Computed properties of Ca3Sn2PbHg3O6Cl6 (Cm)

This crystal was derived from BaPbHgO2Br2 (Cm) by replacing Br by Cl, then replacing Ba by Ca, then replacing 66.7% of the Pb by Sn in an ordered pattern.

Method
Structure relaxed by HSE06 in a DFT program. Relaxed separately: r2SCAN and the machine-learned potential MACE-MPA-0.

Computing times, on virtual CPUs of a shared AMD EPYC server
Method | k-points | One run
HSE06 | 3×3×3 | 84 s on 4 CPUs
r2SCAN | 3×3×3 | 2.3 min on 1 CPU
HSE12s | 2×2×2 | 55 s on 2 CPUs
MACE-MPA-0 | n/a | under 1 s on 1 CPU
One run is the wall time to compute the 21-atom cell from scratch, at fixed geometry with those k-points, plus any analysis of its bands, orbitals and charges, which differs between methods.

Spin-orbit coupling is left out of the properties listed below, though the crystal holds Hg and Pb.

Properties
Property | Method and value
Band gap (eV) | HSE06 gives 3.19, r2SCAN gives 2.55
Formation energy (eV/atom) | HSE06 gives −1.560, r2SCAN gives −1.716, MACE-MPA-0 gives −1.641
Volume per atom (Å³) | HSE06 gives 20.76, r2SCAN gives 20.52, MACE-MPA-0 gives 21.26
Bulk modulus (GPa) | MACE-MPA-0 gives 39

In HSE06 the gap is direct in this ordered cell.

Stability
At 0 K, PBEsol in a DFT program finds no imaginary vibration at the zone centre. Its HSE06 energy of mixing from CaPbHgO2Cl2 and CaSnHgO2Cl2 in the Cm structure is −4 meV/atom.

Structure
The crystal is monoclinic, Cm (No. 8), with a = 12.020 Å, b = 11.102 Å, c = 7.703 Å, β = 122.0°. Its sites are O 4b (0.2865, 0.3342, 0.189), 2a (0.2838, 0, 0.185), 4b (0.1619, 0.1810, 0.328), 2a (0.6583, 0, 0.318); Cl 4b (0.1022, 0.3363, 0.672), 2a (0.1081, 0, 0.671), 4b (0.4446, 0.1635, 0.924), 2a (0.9560, 0, 0.952); Ca 4b (0.1510, 0.1668, 0.999), 2a (0.6551, 0, 0.995); Hg 4b (0.4744, 0.3263, 0.262), 2a (0.4692, 0, 0.250); Sn 4b (0.2815, 0.3386, 0.467); Pb 2a (0.2859, 0, 0.494).